Relaxed structures from a DFT study of Ca on Al's site in AlAs (F-43m)

They can include metastable forms and reference structures, such as a clean host or a free molecule. Learned potentials proposed many of the starting structures, and made any amorphous part.

A periodic cell (Al26As27Ca, charge -1), relaxed in r2SCAN:
54
Lattice="-8.5181 0 8.5181 0 8.5181 8.5181 -8.5181 8.5181 0" pbc="T T T"
As -7.115 7.111 4.243
As -9.955 9.953 4.245
As -4.27 4.284 4.25
Al -2.847 2.856 5.671
Al -5.694 5.699 5.676
Al -8.534 8.528 5.665
As -7.103 4.265 7.091
As -9.946 7.105 7.091
As -4.261 7.106 7.099
As -7.11 9.944 7.095
As -12.79 9.954 7.084
As -9.947 12.801 7.092
Al -5.684 2.849 8.53
Al -8.524 5.679 8.512
Al -11.372 8.528 8.505
Al -5.681 8.524 8.518
Al -8.529 11.373 8.511
Al -11.407 14.164 8.538
Ca -8.519 16.895 8.578
As -9.948 4.27 9.936
As -12.794 7.114 9.927
As -7.103 7.103 9.935
As -9.941 9.943 9.929
As -4.264 9.95 9.94
As -12.799 12.754 9.932
As -7.112 12.803 9.929
As -15.501 10.083 10.062
As -10.155 15.424 10.137
Al -11.362 5.702 11.346
Al -5.692 11.373 11.347
Al -8.508 2.859 11.361
Al -8.519 8.524 11.359
Al -2.886 8.504 11.389
Al -14.19 8.558 11.368
Al -11.366 11.354 11.36
Al -14.202 14.187 11.354
Al -8.557 14.163 11.396
As -9.941 7.11 12.78
As -12.775 9.936 12.784
As -7.099 9.951 12.776
As -9.939 12.749 12.799
As -15.624 12.767 12.766
As -12.794 15.615 12.784
Al -5.666 8.507 14.17
Al -11.363 8.553 14.197
Al -14.198 11.357 14.19
Al -8.543 11.353 14.203
Al -17.017 14.177 14.16
Al -11.364 14.185 14.192
As -15.455 15.459 15.44
As -10.039 10.047 15.527
As -12.768 12.761 15.617
Al -11.364 11.364 17.016
Al -14.17 14.174 17.002

A periodic cell (Al26As27Ca, charge +1), relaxed in r2SCAN:
54
Lattice="-8.5181 0 8.5181 0 8.5181 8.5181 -8.5181 8.5181 0" pbc="T T T"
Al -5.734 3.058 2.801
Al -2.967 0.358 2.949
Al -8.611 5.679 3.054
As -4.267 4.385 4.259
As -7.132 7.155 4.305
As -9.933 10.078 4.358
Al -5.524 0.257 5.519
Al -2.807 3.06 5.725
Al -11.294 5.612 5.737
Al -5.728 5.709 5.716
Al -8.543 8.565 5.721
As -7.113 4.224 7.105
As -9.928 7.106 7.108
As -4.316 7.154 7.117
As -12.687 10.043 7.083
As -7.137 10.022 7.123
As -9.885 13.048 7.172
Al -14.022 5.704 8.438
Al -8.523 5.647 8.513
Al -11.321 8.559 8.5
Al -5.733 8.564 8.527
Al -14.309 11.228 8.525
Al -8.533 11.476 8.52
Ca -8.557 16.005 8.545
Al -3.066 5.683 8.603
As -15.735 9.748 9.84
As -9.936 4.237 9.927
As -7.118 7.107 9.917
As -12.739 7.155 9.918
As -9.916 10.007 9.911
As -4.374 10.081 9.917
As -12.882 12.635 9.934
As -7.181 13.041 9.876
As -10.514 15.425 10.509
Al -5.744 5.614 11.281
Al -11.326 5.716 11.32
Al -14.232 8.549 11.331
Al -8.505 8.558 11.315
Al -17.012 11.268 11.258
Al -11.383 11.322 11.379
As -9.927 7.158 12.733
As -7.089 10.041 12.682
As -15.616 12.678 12.694
As -12.714 15.478 12.704
As -12.79 9.898 12.78
As -9.94 12.638 12.876
Al -8.44 5.706 14.008
Al -11.34 8.553 14.225
Al -14.185 11.339 14.177
Al -8.533 11.228 14.303
As -15.13 15.467 15.122
As -12.707 12.678 15.61
As -9.85 9.75 15.728
Al -11.267 11.27 17.003

A periodic cell (Al26As27Ca, atomic moments summing to 0.5 μB), relaxed in r2SCAN:
54
Lattice="-8.5181 0 8.5181 0 8.5181 8.5181 -8.5181 8.5181 0" pbc="T T T"
Al -5.703 2.95 2.814
Al -2.929 0.158 2.904
Al -8.568 5.648 2.966
As -4.268 4.34 4.247
As -7.126 7.141 4.264
As -9.945 10.024 4.279
Al -5.609 0.15 5.589
Al -2.833 2.953 5.683
Al -11.35 5.687 5.686
Al -5.711 5.716 5.686
Al -8.543 8.563 5.679
As -7.115 4.27 7.091
As -9.943 7.131 7.091
As -4.291 7.141 7.101
As -12.753 10.022 7.087
As -7.122 9.997 7.094
As -9.921 12.915 7.112
Al -5.759 2.798 8.529
Al -14.077 5.661 8.466
Al -8.53 5.689 8.505
Al -2.985 5.652 8.544
Al -11.354 8.565 8.493
Al -5.707 8.563 8.514
Al -8.529 11.43 8.507
Ca -8.529 16.346 8.537
As -9.945 4.274 9.921
As -12.769 7.146 9.91
As -7.116 7.131 9.918
As -15.658 9.883 9.898
As -9.938 9.996 9.915
As -4.305 10.021 9.919
As -12.864 12.715 9.939
As -7.133 12.911 9.902
As -10.346 15.374 10.325
Al -8.502 2.806 11.278
Al -11.348 5.722 11.325
Al -5.709 5.691 11.327
Al -14.218 8.568 11.335
Al -8.516 8.563 11.331
Al -11.383 11.362 11.364
As -9.934 7.145 12.747
As -7.111 10.019 12.732
As -15.616 12.725 12.696
As -12.786 9.931 12.771
As -9.958 12.71 12.847
As -12.785 15.621 12.764
Al -8.485 5.666 14.057
Al -11.352 8.566 14.204
Al -14.192 11.367 14.17
Al -8.553 11.306 14.264
As -15.253 15.404 15.232
As -12.715 12.72 15.597
As -9.911 9.866 15.651
Al -11.296 11.316 16.999

A periodic cell (Al63As64Ca, charge -1), relaxed in r2SCAN:
128
Lattice="-11.3574 0 11.3574 0 11.3574 11.3574 -11.3574 11.3574 0" pbc="T T T"
Al -5.674 5.673 0.005
As -9.942 9.94 4.248
As -12.779 12.777 4.248
As -4.259 4.262 4.257
As -7.101 7.104 4.255
Al -5.678 0.002 5.678
Al -2.836 2.836 5.672
Al -11.352 5.672 5.682
Al -5.679 5.684 5.676
Al -0.005 5.675 5.676
Al -8.525 8.525 5.672
Al -11.36 11.358 5.668
Al -5.676 11.351 5.681
As -7.098 4.263 7.096
As -9.934 7.102 7.099
As -4.258 7.103 7.098
As -12.777 9.939 7.095
As -7.102 9.934 7.1
As -15.614 12.783 7.098
As -9.94 12.776 7.095
As -12.783 15.615 7.1
Al -5.682 2.836 8.519
Al -8.522 5.677 8.522
Al -11.359 8.518 8.516
Al -5.674 8.524 8.524
Al -14.197 11.357 8.515
Al -8.517 11.36 8.517
Al -11.355 14.198 8.515
Al -14.191 17.043 8.522
As -9.936 4.253 9.937
As -12.775 7.097 9.937
As -7.099 7.101 9.934
As -15.617 9.939 9.936
As -9.937 9.939 9.937
As -4.25 9.938 9.941
As -18.464 12.779 9.935
As -12.777 12.779 9.935
As -7.095 12.776 9.939
As -15.614 15.615 9.931
As -9.939 15.62 9.938
As -12.776 18.468 9.938
Al -11.356 5.67 11.357
Al -5.68 5.674 11.352
Al -14.196 8.518 11.354
Al -8.516 8.517 11.358
Al -17.044 11.358 11.353
Al -11.356 11.359 11.355
Al -5.669 11.356 11.36
Al -19.851 14.222 11.382
Al -14.197 14.198 11.357
Al -8.517 14.198 11.354
Al -11.357 17.046 11.356
Al -14.231 19.841 11.384
Ca -11.351 22.664 11.373
As -12.777 4.253 12.777
As -15.614 7.103 12.779
As -9.937 7.097 12.775
As -18.465 9.941 12.773
As -12.775 9.939 12.775
As -7.096 9.938 12.777
As -15.618 12.777 12.773
As -9.936 12.778 12.776
As -4.25 12.777 12.778
As -18.431 15.638 12.776
As -12.775 15.619 12.774
As -7.101 15.615 12.781
As -15.646 18.423 12.778
As -9.941 18.468 12.774
As -21.146 12.931 12.926
As -12.951 21.125 12.949
Al -14.192 5.677 14.191
Al -17.041 8.526 14.189
Al -11.354 8.517 14.196
Al -19.85 11.386 14.222
Al -14.195 11.36 14.195
Al -8.516 11.356 14.197
Al -22.69 14.223 14.221
Al -17.036 14.195 14.199
Al -11.358 14.197 14.196
Al -5.674 14.192 14.192
Al -19.873 17.032 14.197
Al -14.198 17.032 14.2
Al -8.525 17.043 14.19
Al -11.387 19.841 14.231
Al -17.036 19.869 14.198
Al -14.231 22.689 14.23
As -12.78 7.103 15.613
As -15.613 9.936 15.612
As -9.936 9.938 15.617
As -18.428 12.774 15.642
As -12.773 12.776 15.617
As -7.099 12.782 15.614
As -21.295 15.64 15.64
As -15.614 15.611 15.617
As -9.932 15.615 15.613
As -12.777 18.422 15.648
As -18.454 18.451 15.615
As -15.644 21.291 15.645
Al -14.19 8.525 17.04
Al -11.353 11.356 17.044
Al -19.872 14.195 17.033
Al -14.196 14.194 17.039
Al -8.521 14.192 17.039
Al -17.034 17.03 17.037
Al -19.872 19.869 17.034
Al -14.197 19.869 17.036
As -15.637 12.773 18.434
As -12.774 15.634 18.436
As -21.293 18.425 18.425
As -18.427 21.292 18.427
As -12.773 9.939 18.463
As -9.936 12.777 18.463
As -18.454 15.611 18.456
As -15.613 18.451 18.456
Al -22.687 19.843 19.842
Al -19.843 22.689 19.843
Al -14.217 11.383 19.855
Al -17.031 14.194 19.874
Al -11.381 14.216 19.856
Al -19.871 17.033 19.872
Al -14.195 17.03 19.875
Al -17.033 19.868 19.873
As -21.129 21.132 21.127
As -12.916 12.918 21.157
As -15.636 15.636 21.297
As -18.424 18.423 21.294
Al -14.217 14.217 22.691
Al -19.842 19.843 22.685

A periodic cell (Al63As64Ca, charge +1), relaxed in r2SCAN:
128
Lattice="-11.3574 0 11.3574 0 11.3574 11.3574 -11.3574 11.3574 0" pbc="T T T"
Al -5.637 5.646 0.014
Al -5.695 2.871 2.843
Al -8.523 5.719 2.837
Al -2.943 0.105 2.941
Al -11.367 8.48 2.958
As -4.26 4.277 4.259
As -7.098 7.119 4.261
As -9.93 9.957 4.278
As -12.774 12.808 4.288
Al -0.014 5.647 5.636
Al -5.684 0.075 5.683
Al -8.516 2.87 5.664
Al -2.844 2.87 5.693
Al -11.349 5.644 5.723
Al -5.68 5.692 5.679
Al -14.195 8.528 5.713
Al -8.522 8.519 5.693
Al -5.681 11.348 5.681
Al -11.362 11.367 5.693
As -7.099 4.276 7.098
As -9.941 7.096 7.11
As -4.262 7.119 7.097
As -7.107 9.942 7.105
As -12.777 9.95 7.114
As -15.608 12.799 7.11
As -9.939 12.791 7.104
As -12.782 15.64 7.113
Al -8.423 0.114 8.422
Al -5.664 2.871 8.515
Al -14.187 5.666 8.531
Al -8.53 5.668 8.528
Al -2.837 5.719 8.522
Al -17.006 8.529 8.525
Al -11.358 8.518 8.526
Al -5.694 8.519 8.521
Al -14.193 11.376 8.524
Al -8.521 11.366 8.52
Al -11.36 14.211 8.52
As -9.943 4.234 9.941
As -12.774 7.095 9.942
As -7.111 7.096 9.94
As -9.94 9.946 9.939
As -15.603 9.95 9.941
As -4.28 9.958 9.928
As -18.428 12.81 9.945
As -12.774 12.791 9.942
As -7.106 12.791 9.938
As -15.602 15.64 9.935
As -9.941 15.637 9.94
As -12.762 18.521 9.952
Al -5.722 5.645 11.348
Al -11.358 5.662 11.357
Al -19.758 8.483 11.351
Al -14.188 8.52 11.358
Al -8.527 8.518 11.357
Al -2.958 8.482 11.365
Al -17.024 11.367 11.355
Al -11.358 11.365 11.357
Al -5.695 11.367 11.361
Al -19.91 14.166 11.39
Al -14.196 14.208 11.358
Al -8.522 14.211 11.359
Al -11.361 17.06 11.359
Ca -11.36 22.103 11.364
As -12.775 4.238 12.774
As -15.606 7.101 12.776
As -9.943 7.095 12.772
As -12.777 9.947 12.776
As -7.115 9.95 12.776
As -18.44 9.96 12.789
As -21.301 12.739 12.773
As -15.613 12.789 12.778
As -9.943 12.791 12.773
As -4.291 12.808 12.772
As -18.474 15.593 12.781
As -12.779 15.635 12.779
As -7.115 15.641 12.781
As -15.689 18.396 12.806
As -9.954 18.519 12.761
As -13.163 21.027 13.163
Al -14.187 5.673 14.187
Al -8.531 5.667 14.187
Al -17.025 8.522 14.196
Al -11.359 8.52 14.187
Al -5.713 8.528 14.194
Al -19.877 11.405 14.199
Al -14.196 11.366 14.195
Al -8.525 11.376 14.191
Al -22.686 14.166 14.163
Al -17.048 14.191 14.203
Al -11.359 14.208 14.195
Al -14.214 17.022 14.215
As -12.777 7.101 15.605
As -15.612 9.944 15.611
As -9.941 9.95 15.602
As -18.443 12.767 15.636
As -12.779 12.789 15.612
As -7.112 12.799 15.606
As -21.297 15.593 15.6
As -15.63 15.603 15.629
As -9.937 15.639 15.602
As -18.467 18.442 15.61
As -12.806 18.396 15.69
As -15.678 21.279 15.677
Al -14.197 8.522 17.024
Al -8.526 8.528 17.005
Al -11.356 11.366 17.023
Al -19.873 14.195 17.029
Al -14.204 14.191 17.048
Al -17.039 17.042 17.039
As -12.79 9.96 18.438
As -15.636 12.768 18.442
As -9.947 12.809 18.426
As -18.45 15.607 18.45
As -21.272 18.396 18.384
As -18.411 21.276 18.409
As -12.78 15.592 18.474
As -15.611 18.442 18.467
Al -11.35 8.484 19.756
Al -14.199 11.405 19.877
Al -17.029 14.194 19.873
Al -11.392 14.164 19.911
Al -19.865 17.027 19.864
As -20.914 21.035 20.913
As -12.773 12.737 21.302
As -15.601 15.593 21.298
As -18.385 18.397 21.271
Al -14.163 14.165 22.686

A periodic cell (Al63As64Ca, atomic moments summing to 0.5 μB), relaxed in r2SCAN:
128
Lattice="-11.3574 0 11.3574 0 11.3574 11.3574 -11.3574 11.3574 0" pbc="T T T"
Al -5.645 5.643 0.007
Al -5.688 2.852 2.839
Al -8.522 5.697 2.837
Al -2.917 0.051 2.916
Al -11.371 8.455 2.932
As -4.261 4.265 4.26
As -7.1 7.105 4.259
As -9.94 9.939 4.263
As -12.777 12.79 4.275
Al -0.006 5.644 5.646
Al -5.68 0.024 5.68
Al -8.519 2.851 5.672
Al -2.839 2.852 5.687
Al -11.352 5.641 5.715
Al -5.679 5.683 5.679
Al -14.198 8.504 5.7
Al -8.526 8.514 5.684
Al -11.366 11.35 5.683
Al -5.679 11.335 5.681
Al -8.518 14.177 5.674
As -7.098 4.264 7.098
As -9.938 7.09 7.108
As -4.26 7.105 7.099
As -12.779 9.932 7.107
As -7.107 9.93 7.107
As -15.613 12.786 7.102
As -9.944 12.771 7.102
As -12.779 15.625 7.108
Al -8.444 0.048 8.445
Al -5.671 2.852 8.519
Al -8.53 5.663 8.53
Al -2.837 5.697 8.522
Al -17.017 8.505 8.519
Al -11.36 8.505 8.526
Al -5.685 8.514 8.525
Al -14.196 11.358 8.52
Al -8.525 11.352 8.525
Al -11.357 14.197 8.519
Al -5.673 14.176 8.52
Al -8.51 17.012 8.511
As -9.941 4.232 9.941
As -12.775 7.082 9.942
As -7.108 7.09 9.937
As -15.609 9.933 9.937
As -9.943 9.931 9.943
As -4.264 9.939 9.938
As -18.441 12.79 9.939
As -12.777 12.781 9.939
As -7.102 12.77 9.944
As -15.607 15.625 9.937
As -9.944 15.622 9.943
As -12.77 18.488 9.946
Al -19.788 8.458 11.344
Al -5.713 5.642 11.352
Al -11.358 5.652 11.359
Al -14.191 8.506 11.356
Al -8.525 8.505 11.36
Al -2.931 8.456 11.369
Al -5.683 11.349 11.366
Al -17.034 11.351 11.351
Al -11.358 11.357 11.358
Al -19.891 14.171 11.385
Al -14.197 14.196 11.359
Al -8.52 14.197 11.357
Al -11.358 17.049 11.358
Ca -11.359 22.272 11.371
As -12.776 4.232 12.776
As -15.609 7.091 12.779
As -9.941 7.082 12.775
As -18.454 9.939 12.777
As -12.773 9.932 12.773
As -7.107 9.932 12.779
As -21.253 12.793 12.821
As -15.614 12.771 12.773
As -9.939 12.78 12.777
As -4.276 12.79 12.777
As -18.463 15.593 12.777
As -12.773 15.622 12.773
As -7.109 15.625 12.779
As -15.675 18.389 12.794
As -9.946 18.488 12.77
As -13.098 21.029 13.098
Al -14.187 5.664 14.187
Al -17.032 8.515 14.191
Al -11.356 8.506 14.191
Al -5.699 8.504 14.198
Al -19.87 11.385 14.203
Al -14.191 11.352 14.192
Al -8.52 11.358 14.196
Al -22.688 14.172 14.182
Al -17.043 14.176 14.199
Al -11.359 14.197 14.197
Al -19.882 17.013 14.192
Al -14.205 17.01 14.207
As -12.778 7.091 15.608
As -15.61 9.93 15.61
As -9.937 9.932 15.609
As -18.44 12.756 15.635
As -12.772 12.77 15.614
As -7.103 12.786 15.613
As -21.297 15.594 15.611
As -15.62 15.59 15.622
As -9.937 15.624 15.607
As -18.46 18.431 15.614
As -12.793 18.388 15.677
As -15.656 21.272 15.657
Al -14.191 8.514 17.032
Al -8.518 8.504 17.017
Al -11.35 11.349 17.034
Al -14.197 14.175 17.044
Al -17.037 17.015 17.038
As -15.633 12.756 18.442
As -9.939 12.789 18.441
As -21.28 18.391 18.399
As -18.418 21.273 18.418
As -12.777 9.938 18.453
As -18.453 15.591 18.454
As -12.776 15.59 18.466
As -15.613 18.43 18.461
Al -11.344 8.459 19.788
Al -14.201 11.384 19.872
Al -11.385 14.167 19.895
Al -14.19 17.011 19.884
As -20.987 21.04 20.987
As -12.817 12.786 21.258
As -15.609 15.592 21.298
As -18.398 18.39 21.281
Al -14.18 14.169 22.688

A periodic cell (Al26As27Ca, charge +1), relaxed in r2SCAN:
54
Lattice="-8.5181 0 8.5181 0 8.5181 8.5181 -8.5181 8.5181 0" pbc="T T T"
Al -5.488 5.496 0.187
Al -2.885 2.893 0.428
Al -11.289 8.475 2.815
Al -8.477 11.273 2.794
Al -2.803 5.731 3.046
Al -5.723 2.813 3.055
As -7.118 7.116 4.194
As -9.938 9.941 4.255
As -4.254 4.268 4.373
Al -8.62 3.098 5.625
Al -11.277 5.726 5.583
Al -8.516 8.514 5.645
Al -3.09 8.615 5.608
Al -5.737 11.274 5.576
Al -5.727 5.732 5.681
Al -14.061 8.436 5.736
Al -11.325 11.334 5.733
Al -8.431 14.066 5.723
As -7.134 4.323 7.122
As -9.929 7.107 7.09
As -4.311 7.145 7.116
As -7.108 9.932 7.09
As -12.745 9.929 7.156
As -9.918 12.762 7.152
Al -5.711 2.842 8.515
Al -2.853 5.704 8.517
Al -11.316 8.502 8.547
Al -8.493 11.332 8.545
Al -8.53 5.733 8.557
Al -5.719 8.544 8.554
As -15.718 9.922 9.756
As -9.949 15.704 9.788
As -12.816 12.809 9.881
As -12.681 7.058 10.002
As -7.128 7.145 10.002
As -9.912 9.928 9.979
As -7.047 12.69 10.008
As -9.898 4.367 10.095
As -4.356 9.908 10.104
Al -14.323 8.514 11.177
Al -8.52 14.31 11.185
Al -5.68 5.677 11.337
Al -11.395 11.386 11.276
Al -8.526 8.547 11.461
As -12.903 9.936 12.568
As -9.941 12.892 12.573
As -15.619 12.737 12.703
As -12.743 15.613 12.716
As -9.881 7.184 13.012
As -7.176 9.9 13.028
As -10.628 10.623 15.308
As -12.543 12.531 15.424
As -15.186 15.189 15.536
Ca -8.656 8.576 16.165

A periodic cell (Al26As27Ca, charge +1), relaxed in HSE06:
54
Lattice="-8.5181 0 8.5181 0 8.5181 8.5181 -8.5181 8.5181 0" pbc="T T T"
Al -5.74 3.061 2.795
Al -2.966 0.38 2.95
Al -8.607 5.676 3.055
As -4.267 4.376 4.258
As -7.121 7.16 4.295
As -9.923 10.087 4.364
Al -5.525 0.283 5.519
Al -2.803 3.062 5.731
Al -11.29 5.604 5.737
Al -5.724 5.71 5.713
Al -8.539 8.558 5.718
As -7.111 4.226 7.101
As -9.928 7.103 7.109
As -4.308 7.161 7.108
As -7.133 10.018 7.118
As -12.683 10.051 7.093
As -9.879 13.044 7.178
Al -14.023 5.7 8.438
Al -8.523 5.644 8.514
Al -11.326 8.551 8.503
Al -5.732 8.559 8.525
Al -14.319 11.225 8.527
Al -8.533 11.465 8.521
Al -3.064 5.682 8.599
Ca -8.554 16.026 8.55
As -15.746 9.743 9.828
As -9.94 4.238 9.931
As -7.118 7.103 9.918
As -12.751 7.158 9.925
As -9.922 10.001 9.915
As -4.378 10.09 9.908
As -12.881 12.632 9.926
As -7.187 13.038 9.87
As -10.535 15.419 10.53
Al -17.009 11.263 11.247
Al -5.744 5.605 11.28
Al -11.33 5.716 11.322
Al -14.238 8.569 11.323
Al -8.51 8.551 11.317
Al -11.384 11.324 11.379
As -9.934 7.16 12.742
As -7.1 10.049 12.675
As -15.625 12.673 12.692
As -12.711 15.474 12.703
As -12.788 9.896 12.78
As -9.933 12.632 12.876
Al -8.443 5.703 14.011
Al -11.331 8.57 14.232
Al -14.184 11.34 14.174
Al -8.536 11.222 14.313
As -15.115 15.469 15.107
As -12.704 12.672 15.616
As -9.836 9.741 15.74
Al -11.255 11.263 16.999

A periodic cell (Al26As27Ca, charge -1), relaxed in HSE06:
54
Lattice="-8.5181 0 8.5181 0 8.5181 8.5181 -8.5181 8.5181 0" pbc="T T T"
As -7.112 7.11 4.244
As -9.953 9.951 4.246
As -4.269 4.277 4.251
Al -2.846 2.85 5.677
Al -5.693 5.696 5.676
Al -8.532 8.525 5.667
As -7.103 4.265 7.091
As -9.95 7.102 7.09
As -4.261 7.108 7.097
As -12.794 9.95 7.088
As -7.105 9.946 7.092
As -9.945 12.801 7.095
Al -5.689 2.846 8.531
Al -8.526 5.677 8.514
Al -2.883 5.654 8.538
Al -11.373 8.525 8.508
Al -5.681 8.523 8.519
Al -8.527 11.37 8.512
Ca -8.516 16.917 8.565
As -9.95 4.268 9.938
As -12.797 7.112 9.928
As -7.101 7.099 9.938
As -9.946 9.946 9.934
As -4.264 9.952 9.938
As -12.8 12.758 9.925
As -7.111 12.803 9.929
As -15.51 10.069 10.051
As -10.129 15.445 10.114
Al -11.362 5.701 11.348
Al -5.696 11.367 11.349
Al -8.509 2.85 11.354
Al -8.52 8.523 11.36
Al -2.875 8.507 11.377
Al -14.194 8.556 11.365
Al -11.372 11.359 11.365
Al -14.199 14.185 11.361
Al -8.556 14.167 11.392
As -9.942 7.11 12.782
As -12.777 9.928 12.784
As -7.103 9.949 12.781
As -15.637 12.765 12.764
As -9.934 12.752 12.799
As -12.787 15.629 12.778
Al -5.671 8.505 14.175
Al -11.36 8.552 14.2
Al -14.195 11.362 14.187
Al -8.545 11.352 14.207
Al -17.018 14.181 14.166
Al -11.371 14.183 14.19
As -10.033 10.038 15.53
As -15.471 15.473 15.456
As -12.766 12.758 15.628
Al -11.356 11.356 17.015
Al -14.175 14.177 17.001

A periodic cell (Al26As27Ca, net moment 1 μB), relaxed in HSE06:
54
Lattice="-8.5181 0 8.5181 0 8.5181 8.5181 -8.5181 8.5181 0" pbc="T T T"
Al -5.707 2.932 2.82
Al -2.928 0.148 2.911
Al -8.556 5.643 2.959
As -4.271 4.322 4.253
As -7.116 7.137 4.263
As -9.939 10.008 4.29
Al -5.612 0.143 5.6
Al -2.833 2.934 5.689
Al -11.351 5.67 5.693
Al -5.708 5.705 5.689
Al -8.538 8.543 5.688
As -7.11 4.261 7.097
As -9.944 7.111 7.098
As -4.284 7.135 7.099
As -12.75 10.009 7.103
As -7.116 9.978 7.098
As -9.922 12.884 7.12
Al -5.748 2.799 8.539
Al -14.091 5.651 8.485
Al -8.528 5.673 8.514
Al -2.966 5.652 8.539
Al -11.355 8.543 8.505
Al -5.705 8.543 8.521
Al -8.53 11.404 8.513
Ca -8.516 16.427 8.545
As -9.946 4.262 9.932
As -12.778 7.136 9.929
As -7.112 7.109 9.928
As -15.647 9.902 9.914
As -9.943 9.976 9.927
As -4.309 10.008 9.923
As -12.845 12.72 9.938
As -7.136 12.884 9.906
As -10.323 15.381 10.312
Al -8.502 2.803 11.295
Al -11.35 5.708 11.337
Al -5.705 5.672 11.337
Al -8.519 8.542 11.337
Al -14.219 8.574 11.341
Al -11.38 11.354 11.368
As -7.117 10.003 12.736
As -15.624 12.724 12.718
As -9.942 7.139 12.761
As -12.782 9.925 12.779
As -9.951 12.712 12.841
As -12.785 15.608 12.773
Al -8.5 5.657 14.08
Al -11.347 8.569 14.215
Al -14.192 11.356 14.18
Al -8.551 11.307 14.261
As -15.267 15.4 15.253
As -9.915 9.884 15.649
As -12.725 12.716 15.612
Al -11.302 11.312 17.009

A periodic cell (Al26As27Ca, charge +1), relaxed in DD-RSH-CAM:
54
Lattice="-8.5181 0 8.5181 0 8.5181 8.5181 -8.5181 8.5181 0" pbc="T T T"
Al -5.741 3.063 2.794
Al -2.969 0.381 2.952
Al -8.608 5.678 3.055
As -4.267 4.376 4.258
As -7.121 7.161 4.294
As -9.923 10.089 4.365
Al -5.521 0.286 5.516
Al -2.801 3.065 5.733
Al -11.291 5.605 5.737
Al -5.724 5.71 5.713
Al -8.539 8.558 5.718
As -7.11 4.226 7.1
As -9.928 7.103 7.11
As -4.307 7.162 7.108
As -7.133 10.018 7.118
As -12.681 10.053 7.094
As -9.877 13.047 7.179
Al -14.022 5.701 8.438
Al -8.523 5.643 8.514
Al -11.325 8.551 8.503
Al -5.732 8.559 8.525
Al -14.321 11.223 8.527
Al -8.533 11.466 8.521
Al -3.065 5.683 8.6
Ca -8.554 16.012 8.55
As -15.751 9.738 9.823
As -9.941 4.238 9.931
As -7.118 7.103 9.918
As -12.751 7.159 9.926
As -9.922 10.002 9.915
As -4.38 10.091 9.907
As -12.883 12.631 9.925
As -7.188 13.041 9.869
As -10.538 15.418 10.533
Al -17.009 11.261 11.246
Al -5.744 5.606 11.281
Al -11.33 5.716 11.323
Al -14.239 8.57 11.322
Al -8.51 8.551 11.316
Al -11.384 11.325 11.379
As -9.935 7.162 12.743
As -7.1 10.05 12.674
As -15.626 12.672 12.691
As -12.712 15.475 12.704
As -12.788 9.896 12.78
As -9.932 12.631 12.877
Al -8.443 5.704 14.01
Al -11.33 8.571 14.233
Al -14.184 11.34 14.174
Al -8.535 11.219 14.314
As -15.111 15.468 15.102
As -12.703 12.671 15.617
As -9.831 9.736 15.744
Al -11.254 11.261 16.999

A periodic cell (Al26As27Ca, charge -1), relaxed in DD-RSH-CAM:
54
Lattice="-8.5181 0 8.5181 0 8.5181 8.5181 -8.5181 8.5181 0" pbc="T T T"
As -7.112 7.111 4.244
As -9.952 9.951 4.247
As -4.269 4.277 4.251
Al -2.846 2.85 5.677
Al -5.693 5.696 5.676
Al -8.532 8.525 5.667
As -7.103 4.266 7.091
As -9.95 7.102 7.09
As -4.261 7.108 7.097
As -7.105 9.946 7.092
As -12.794 9.95 7.088
As -9.945 12.801 7.095
Al -5.689 2.846 8.53
Al -8.526 5.678 8.514
Al -2.884 5.653 8.536
Al -11.372 8.525 8.508
Al -5.682 8.523 8.519
Al -8.527 11.369 8.512
Ca -8.516 16.916 8.565
As -9.951 4.268 9.938
As -12.797 7.112 9.928
As -7.101 7.099 9.939
As -9.947 9.946 9.934
As -4.265 9.952 9.938
As -12.8 12.758 9.924
As -7.111 12.803 9.928
As -15.509 10.071 10.052
As -10.132 15.442 10.117
Al -11.362 5.701 11.348
Al -5.696 11.368 11.348
Al -8.511 2.85 11.354
Al -8.52 8.523 11.359
Al -2.876 8.509 11.378
Al -14.194 8.555 11.365
Al -11.372 11.359 11.365
Al -14.198 14.184 11.361
Al -8.554 14.166 11.392
As -9.942 7.111 12.782
As -12.777 9.928 12.784
As -7.104 9.949 12.78
As -15.637 12.764 12.764
As -9.933 12.752 12.799
As -12.787 15.63 12.778
Al -5.67 8.506 14.174
Al -11.361 8.551 14.199
Al -14.195 11.362 14.187
Al -8.544 11.352 14.207
Al -17.019 14.18 14.165
Al -11.371 14.183 14.19
As -10.033 10.038 15.53
As -15.469 15.471 15.454
As -12.766 12.758 15.628
Al -11.356 11.356 17.016
Al -14.175 14.177 17.002

A periodic cell (Al26As27Ca, net moment 1 μB), relaxed in DD-RSH-CAM:
54
Lattice="-8.5181 0 8.5181 0 8.5181 8.5181 -8.5181 8.5181 0" pbc="T T T"
Al -5.708 2.933 2.819
Al -2.929 0.15 2.912
Al -8.555 5.643 2.959
As -4.271 4.322 4.253
As -7.115 7.138 4.263
As -9.938 10.009 4.29
Al -5.611 0.145 5.599
Al -2.833 2.935 5.69
Al -11.351 5.67 5.693
Al -5.708 5.705 5.689
Al -8.538 8.543 5.688
As -7.11 4.261 7.097
As -9.944 7.111 7.098
As -4.284 7.136 7.098
As -12.749 10.01 7.103
As -7.116 9.979 7.098
As -9.922 12.885 7.121
Al -5.748 2.799 8.538
Al -14.091 5.651 8.487
Al -8.528 5.673 8.514
Al -2.966 5.652 8.538
Al -11.355 8.543 8.505
Al -5.706 8.543 8.521
Al -8.53 11.403 8.513
Ca -8.516 16.417 8.545
As -9.947 4.262 9.932
As -12.778 7.138 9.929
As -7.112 7.109 9.928
As -15.65 9.9 9.912
As -9.943 9.977 9.927
As -4.31 10.009 9.922
As -12.845 12.72 9.937
As -7.137 12.884 9.906
As -10.327 15.377 10.316
Al -8.502 2.803 11.295
Al -11.35 5.708 11.337
Al -5.704 5.673 11.338
Al -8.519 8.541 11.336
Al -14.219 8.575 11.34
Al -11.38 11.354 11.368
As -7.118 10.005 12.736
As -15.624 12.724 12.718
As -9.943 7.14 12.761
As -12.782 9.924 12.779
As -9.951 12.712 12.841
As -12.785 15.61 12.773
Al -8.501 5.657 14.08
Al -11.347 8.57 14.216
Al -14.192 11.357 14.18
Al -8.551 11.307 14.262
As -15.263 15.396 15.249
As -12.725 12.717 15.612
As -9.912 9.882 15.652
Al -11.302 11.311 17.009
